Computed properties of Cd4HgS2Te2Se (Cm)

Cd4HgS2Te2Se was built from Cd4HgS2Se3 (Cm; itself made from CdSe by substitution) by replacing 66.7% of the Se by Te in an ordered pattern.

Method
Structure relaxed by r2SCAN in the program VASP. Also run on that structure: the hybrid HSE06 (VASP). Relaxed separately: PBEsol (VASP).

Computing times, on virtual CPUs of a shared Intel Xeon server
Method | k-points | One run
r2SCAN (VASP) | 6×6×6 | not given
r2SCAN (GPAW) | 6×6×6 | 17 min on 8 CPUs
PBEsol (VASP) | 6×6×6 | not given
HSE06 (VASP) | 3×3×3 | not given
One run is the wall time to compute the 10-atom cell from scratch, at fixed geometry with those k-points, plus any analysis of its bands, orbitals and charges, which differs between methods.

Spin-orbit coupling is left out of the properties listed below, though the crystal holds Hg and Te. The formation energy's elemental references include the S8 molecule.

Structure
The crystal is monoclinic (Cm). Its primitive cell in extended XYZ format, in Å:
10
Lattice="0 4.3991 0 -1.6817 0 5.946 11.4152 -2.1996 0.0181" pbc="T T T"
S 1.715 0 2.08
S 5.876 0 3.3
Se -1.238 2.2 4.433
Te 2.876 2.2 5.618
Te 8.981 2.2 0.928
Cd -1.423 0 5.931
Cd 1.186 2.2 3.339
Cd 4.201 0 1.384
Cd 8.289 0 2.533
Hg 5.53 2.2 4.717

Hg has 2 S at 2.64 and 2 Te at 2.79 to 2.80 Å.

Properties
Property | r2SCAN | HSE06 | PBEsol
Band gap (eV) | 0.60 | 1.07 | 0.14
Formation energy (eV/atom) | −0.575 | n/a | −0.422
Volume per atom (Å³) | 29.87 | n/a | 29.08
Harmonic-mean electron mass (m_e) | 0.080 | n/a | n/a
Harmonic-mean hole mass (m_e) | 0.19 | n/a | n/a

In r2SCAN the gap is direct.

Stability
At 0 K, the machine-learned potential PET-OMAD-S finds no imaginary vibration in a supercell of 80 atoms.